Orthorhombic Ru2CoPtAl4 from first principles

The starting structure is that of RuAl (Pm-3m), with 1/4 of the Ru replaced by Pt and 1/4 of the Ru replaced by Co in one ordered arrangement.

The geometry is from r2SCAN (VASP, 500 eV cutoff) under symmetry constraints. Single-point runs followed with LDA (GPAW). Values from the machine-learned potential MACE-MPA-0 follow a separate relaxation.

Computing times, on virtual CPUs of a shared Intel Xeon server
Method | k-points | One run
r2SCAN (VASP) | 7×7×13 | not given
r2SCAN (GPAW) | 7×7×13 | 11 min on 8 CPUs
LDA (GPAW) | 7×7×13 | 3.9 min on 8 CPUs
r2SCAN+rVV10 (VASP) | 7×7×13 | not given
MACE-MPA-0 | n/a | under 1 s on 1 CPU
One run is the wall time to compute the 8-atom cell from scratch, at fixed geometry with those k-points, plus any analysis of its bands, orbitals and charges, which differs between methods.

r2SCAN tends to overstate a metal's moments. The density of states is a broadened average over interpolated bands, and can be 20% or more from the value at the Fermi level itself. The spins were started parallel, and another order may lie lower.

The crystal is orthorhombic (Cmmm). Its primitive cell in POSCAR format:
Ru2CoPtAl4
1.0
2.9784 -5.8488 0
2.9784 5.8488 0
0 0 3.0046
Al Co Ru Pt
4 1 2 1
Direct
0.8652 0.6099 0
0.3901 0.1348 0
0.1348 0.3901 0
0.6099 0.8652 0
0.5 0.5 0.5
0.2476 0.7524 0.5
0.7524 0.2476 0.5
0 0 0.5

Property | r2SCAN | MACE-MPA-0 | LDA
Formation energy (eV/atom) | −0.825 | −0.767 | n/a
Spin moment per atom (μB) | 0.06 | n/a | 0.00
Volume per atom (Å³) | 13.09 | 13.35 | n/a
Bulk modulus (GPa) | n/a | 200 | n/a
Density of states at E_F (states/eV per atom) | 0.35 | n/a | 0.42

It has no band gap in r2SCAN, and the states at the Fermi level are mainly Ru d and Co d.

At 0 K, MACE-MPA-0 finds no imaginary vibration in a supercell of 16 atoms.